Relaxed structures: ZrTiSb2

One point defect at a time was put into ZrTiSb2: Zr vacancy; Zr-on-Sb antisite (next to 6 Sb, 3 Ti and 4 Zr); Ti interstitial. The perfect cell has 32 atoms. Its lattice was held, and the atoms relaxed.

ZrTiSb2 (P21), relaxed in PBEsol:
{"group": "P2_1", "cell": {"a": 5.484, "b": 5.495, "c": 5.487, "beta": 90.46}, "sites": [["Sb", "2a", 0.1527, 0.4854, 0.4016], ["Sb", "2a", 0.3367, 0.7974, 0.9095], ["Ti", "2a", 0.1426, 0.2838, 0.8905], ["Zr", "2a", 0.3562, 0.9999, 0.3926]]}

A neutral Zr vacancy in ZrTiSb2 (P21), 32-atom cell, relaxed in r2SCAN:
31
Lattice="5.499 5.5535 5.5541 -5.499 5.5535 -5.5541 -5.5846 -5.5535 5.5353" pbc="T T T"
Sb -6.408 4.441 -3.282
Ti -3.517 4.323 -2.154
Sb -7.471 2.691 -0.555
Zr -0.793 5.575 -0.591
Sb -1.846 2.705 -0.459
Sb -1.926 8.242 -0.528
Sb -9.169 -0.076 0.529
Sb -3.645 -0.077 0.533
Sb -3.636 5.48 0.513
Zr -4.755 2.781 0.583
Ti -7.519 1.568 2.159
Ti -2.054 1.566 2.182
Sb -0.887 4.386 2.235
Ti -2.01 7.103 2.173
Sb -6.469 -1.135 2.277
Sb -6.479 4.445 2.253
Sb 0.853 1.749 3.151
Ti -3.57 -1.187 3.346
Sb -4.662 1.681 3.277
Sb 0.903 7.213 3.284
Ti -3.561 4.37 3.385
Ti 1.963 4.365 3.426
Zr -0.826 0.016 4.923
Zr -0.851 5.557 4.927
Sb -1.969 2.683 5.01
Zr 4.709 5.548 4.958
Sb -3.722 -0.189 6.098
Zr -4.782 2.771 6.142
Zr 0.745 2.771 6.136
Ti -2.057 1.557 7.681
Sb 0.849 1.664 8.818

A neutral Zr vacancy in ZrTiSb2 (P21), 32-atom cell, relaxed in PBEsol:
31
Lattice="5.4365 5.4953 5.4909 -5.4365 5.4953 -5.4909 -5.5318 -5.4953 5.4829" pbc="T T T"
Sb -6.336 4.384 -3.243
Ti -3.484 4.285 -2.129
Zr -0.785 5.516 -0.587
Sb -7.406 2.669 -0.545
Sb -1.827 2.678 -0.464
Sb -1.911 8.157 -0.523
Sb -9.07 -0.064 0.538
Sb -3.604 -0.072 0.534
Sb -3.591 5.427 0.519
Zr -4.706 2.752 0.581
Ti -2.029 1.549 2.162
Ti -7.435 1.556 2.153
Sb -0.869 4.333 2.204
Sb -6.404 4.394 2.233
Ti -1.986 7.031 2.157
Sb -6.401 -1.127 2.25
Sb 0.838 1.72 3.115
Ti -3.543 -1.167 3.309
Sb -4.621 1.658 3.25
Ti -3.53 4.328 3.349
Sb 0.885 7.133 3.253
Ti 1.942 4.325 3.389
Zr -0.821 0.015 4.877
Zr -0.85 5.499 4.877
Zr 4.65 5.482 4.906
Sb -1.959 2.66 4.954
Sb -3.682 -0.191 6.041
Zr -4.739 2.741 6.08
Zr 0.732 2.742 6.07
Ti -2.04 1.543 7.606
Sb 0.821 1.642 8.738

A neutral Zr-on-Sb antisite (next to 6 Sb, 3 Ti and 4 Zr) in ZrTiSb2 (P21), 32-atom cell, relaxed in r2SCAN:
32
Lattice="5.499 5.5535 5.5541 -5.499 5.5535 -5.5541 -5.5846 -5.5535 5.5353" pbc="T T T"
Sb -6.449 4.447 -3.292
Ti -3.546 4.379 -2.163
Zr -0.841 5.494 -0.632
Sb -1.965 2.675 -0.52
Sb -7.487 2.82 -0.544
Sb -1.91 8.229 -0.542
Sb -9.142 -0.063 0.506
Sb -3.643 -0.06 0.549
Zr -4.785 2.763 0.628
Sb -3.602 5.443 0.587
Sb -6.478 -1.098 2.221
Ti -7.551 1.595 2.163
Ti -1.979 1.572 2.181
Ti -1.97 7.151 2.152
Sb -0.766 4.455 2.258
Sb 0.906 7.153 3.148
Ti -3.652 -1.251 3.301
Sb 0.902 1.664 3.25
Sb -4.637 1.632 3.378
Ti -3.535 4.318 3.381
Ti 1.913 4.319 3.518
Zr -0.697 -0.031 4.904
Zr -0.854 5.578 4.922
Sb -2.009 2.543 5.036
Zr 4.711 5.545 4.958
Zr -4.836 -2.834 6.062
Zr -3.617 -0.06 6.14
Zr 0.765 2.781 6.124
Zr -4.822 2.889 6.112
Sb -1.162 -1.086 7.753
Ti -1.973 1.682 7.792
Sb 0.854 1.613 8.784

A neutral Zr-on-Sb antisite (next to 6 Sb, 3 Ti and 4 Zr) in ZrTiSb2 (P21), 32-atom cell, relaxed in PBEsol:
32
Lattice="5.4365 5.4953 5.4909 -5.4365 5.4953 -5.4909 -5.5318 -5.4953 5.4829" pbc="T T T"
Sb -6.373 4.392 -3.253
Ti -3.512 4.333 -2.135
Zr -0.821 5.438 -0.614
Sb -1.942 2.651 -0.521
Sb -7.409 2.781 -0.536
Sb -1.895 8.145 -0.54
Sb -9.046 -0.059 0.517
Sb -3.599 -0.06 0.549
Zr -4.729 2.732 0.617
Sb -3.561 5.393 0.581
Ti -7.469 1.578 2.146
Ti -1.953 7.075 2.136
Sb -6.41 -1.095 2.208
Ti -1.959 1.558 2.159
Sb -6.561 4.408 2.186
Sb -0.779 4.4 2.238
Sb 0.885 7.076 3.134
Sb 0.882 1.641 3.218
Ti -3.616 -1.228 3.275
Sb -4.6 1.613 3.338
Ti -3.52 4.282 3.345
Ti 1.895 4.282 3.465
Zr -0.709 -0.026 4.862
Zr -0.851 5.515 4.879
Zr 4.659 5.486 4.907
Sb -1.994 2.542 4.974
Zr -4.783 -2.791 6.007
Zr -3.579 -0.058 6.08
Zr -4.773 2.847 6.054
Zr 0.749 2.752 6.057
Ti -1.969 1.646 7.697
Sb 0.831 1.597 8.699

A neutral Ti interstitial in ZrTiSb2 (P21), 32-atom cell, relaxed in r2SCAN:
33
Lattice="5.499 5.5535 5.5541 -5.499 5.5535 -5.5541 -5.5846 -5.5535 5.5353" pbc="T T T"
Sb -6.44 4.483 -3.265
Sb -4.129 6.863 -2.276
Ti -3.467 4.221 -2.147
Zr -0.786 5.607 -0.7
Sb -7.458 2.746 -0.549
Sb -1.888 2.7 -0.487
Sb -1.915 8.309 -0.518
Sb -9.169 -0.074 0.51
Sb -3.649 -0.09 0.516
Zr -4.743 2.786 0.593
Sb -3.64 5.466 0.582
Sb -0.978 4.897 2.05
Ti -2.101 1.505 2.091
Ti -7.32 1.616 2.07
Sb -6.418 -1.119 2.25
Ti -2.07 7.342 2.208
Sb -6.434 4.453 2.276
Sb -4.622 1.691 3.282
Sb 0.891 7.219 3.331
Ti -3.599 -1.176 3.377
Ti -3.502 4.341 3.435
Ti 1.95 4.325 3.359
Ti -0.478 2.964 3.531
Zr -0.779 0.078 4.933
Zr -0.882 5.574 4.931
Zr 4.715 5.557 4.966
Sb -2.162 2.673 5.364
Sb -3.657 -0.084 6.078
Zr 0.753 2.741 6.162
Zr -4.882 2.797 6.19
Zr -4.819 -2.732 6.284
Ti -2.031 1.554 7.864
Sb 0.828 1.691 8.881

A neutral Ti interstitial in ZrTiSb2 (P21), 32-atom cell, relaxed in PBEsol:
33
Lattice="5.4365 5.4953 5.4909 -5.4365 5.4953 -5.4909 -5.5318 -5.4953 5.4829" pbc="T T T"
Sb -6.362 4.435 -3.224
Sb -4.089 6.774 -2.244
Ti -3.434 4.172 -2.128
Zr -0.783 5.549 -0.696
Sb -7.384 2.72 -0.54
Sb -1.867 2.679 -0.482
Sb -1.899 8.229 -0.522
Sb -9.068 -0.071 0.513
Sb -3.605 -0.083 0.526
Zr -4.69 2.756 0.593
Sb -3.6 5.413 0.584
Sb -0.959 4.844 2.013
Ti -2.062 1.51 2.09
Ti -7.247 1.589 2.051
Sb -6.346 -1.118 2.229
Ti -2.054 7.266 2.175
Sb -6.363 4.402 2.253
Ti -3.564 -1.156 3.347
Sb -4.579 1.672 3.258
Ti 1.922 4.288 3.32
Sb 0.87 7.139 3.303
Ti -3.464 4.299 3.393
Ti -0.477 2.934 3.502
Zr -0.784 0.084 4.89
Zr -0.877 5.507 4.88
Zr 4.659 5.501 4.917
Sb -2.164 2.648 5.31
Sb -3.622 -0.081 6.024
Zr 0.74 2.712 6.088
Zr -4.844 2.763 6.13
Zr -4.767 -2.71 6.224
Ti -2.023 1.531 7.787
Sb 0.807 1.666 8.79
